Relaxed structures: NaMgAs

In NaMgAs, every Mg atom was replaced by Ca or Zn. Each began in the structure of NaMgAs, and the atoms and the lattice relaxed within its symmetry.

NaMgAs (P4/nmm), relaxed in LAK (VASP):
{"group": "P4/nmm", "origin": 2, "cell": {"a": 4.382, "c": 7.106}, "sites": [["As", "2c", 0.25, 0.25, 0.2185], ["Mg", "2a", 0.25, 0.75, 0], ["Na", "2c", 0.25, 0.25, 0.6355]]}

NaZnAs (P4/nmm), relaxed in LDA (VASP):
{"group": "P4/nmm", "origin": 2, "cell": {"a": 4.075, "c": 6.913}, "sites": [["As", "2c", 0.25, 0.25, 0.2199], ["Na", "2c", 0.25, 0.25, 0.6493], ["Zn", "2a", 0.25, 0.75, 0]]}

NaZnAs (P4/nmm), relaxed in LAK (VASP):
{"group": "P4/nmm", "origin": 2, "cell": {"a": 4.191, "c": 7.019}, "sites": [["As", "2c", 0.25, 0.25, 0.2204], ["Na", "2c", 0.25, 0.25, 0.6529], ["Zn", "2a", 0.25, 0.75, 0]]}
